Relaxed structures: FeCoNi2

In FeCoNi2, every Co atom was replaced by Ru, Rh, Ir or Pt. Each began in the structure of FeCoNi2, and the atoms and the lattice relaxed within its symmetry.

FeCoNi2 (Fm-3m), spin-polarized, unstable to distortion according to a learned potential, relaxed in PBE (Quantum ESPRESSO):
{"group": "Fm-3m", "cell": {"a": 5.656}, "sites": [["Co", "4b", 0, 0, 0.5], ["Fe", "4a", 0, 0, 0], ["Ni", "8c", 0.25, 0.25, 0.25]]}

FeCoNi2 (Fm-3m), spin-polarized, unstable to distortion according to a learned potential, relaxed in LDA (VASP):
{"group": "Fm-3m", "cell": {"a": 5.496}, "sites": [["Co", "4b", 0, 0, 0.5], ["Fe", "4a", 0, 0, 0], ["Ni", "8c", 0.25, 0.25, 0.25]]}

FeCoNi2 (Fm-3m), spin-polarized, unstable to distortion according to a learned potential, relaxed in r2SCAN+rVV10 (VASP):
{"group": "Fm-3m", "cell": {"a": 5.627}, "sites": [["Co", "4b", 0, 0, 0.5], ["Fe", "4a", 0, 0, 0], ["Ni", "8c", 0.25, 0.25, 0.25]]}

FeRuNi2 (Fm-3m), spin-polarized, not the ground state, unstable to distortion according to a learned potential, relaxed in LDA (VASP) (doubtful):
{"group": "Fm-3m", "cell": {"a": 5.617}, "sites": [["Fe", "4a", 0, 0, 0], ["Ni", "8c", 0.25, 0.25, 0.25], ["Ru", "4b", 0, 0, 0.5]]}

FeRhNi2 (Fm-3m), unstable to distortion according to a learned potential, relaxed in LDA (VASP) (doubtful):
{"group": "Fm-3m", "cell": {"a": 5.591}, "sites": [["Fe", "4a", 0, 0, 0], ["Ni", "8c", 0.25, 0.25, 0.25], ["Rh", "4b", 0, 0, 0.5]]}

FeIrNi2 (Fm-3m), unstable to distortion according to a learned potential, relaxed in LDA (VASP) (doubtful):
{"group": "Fm-3m", "cell": {"a": 5.619}, "sites": [["Fe", "4a", 0, 0, 0], ["Ir", "4b", 0, 0, 0.5], ["Ni", "8c", 0.25, 0.25, 0.25]]}

FePtNi2 (Fm-3m), unstable to distortion according to a learned potential, relaxed in LDA (VASP) (doubtful):
{"group": "Fm-3m", "cell": {"a": 5.656}, "sites": [["Fe", "4a", 0, 0, 0], ["Ni", "8c", 0.25, 0.25, 0.25], ["Pt", "4b", 0, 0, 0.5]]}

FePtNi2 (Fm-3m), unstable to distortion according to a learned potential, relaxed in r2SCAN+rVV10 (VASP) (doubtful):
{"group": "Fm-3m", "cell": {"a": 5.708}, "sites": [["Fe", "4a", 0, 0, 0], ["Ni", "8c", 0.25, 0.25, 0.25], ["Pt", "4b", 0, 0, 0.5]]}

FeRhNi2 (Fm-3m), held on the lattice of FeCoNi2, spin-polarized, relaxed in PBE (Quantum ESPRESSO):
{"group": "Fm-3m", "cell": {"a": 5.656}, "sites": [["Fe", "4a", 0, 0, 0], ["Ni", "8c", 0.25, 0.25, 0.25], ["Rh", "4b", 0, 0, 0.5]]}

FeRhNi2 (Fm-3m), held on the lattice of FeCoNi2, spin-polarized, relaxed in LDA (VASP) (doubtful):
{"group": "Fm-3m", "cell": {"a": 5.496}, "sites": [["Fe", "4a", 0, 0, 0], ["Ni", "8c", 0.25, 0.25, 0.25], ["Rh", "4b", 0, 0, 0.5]]}
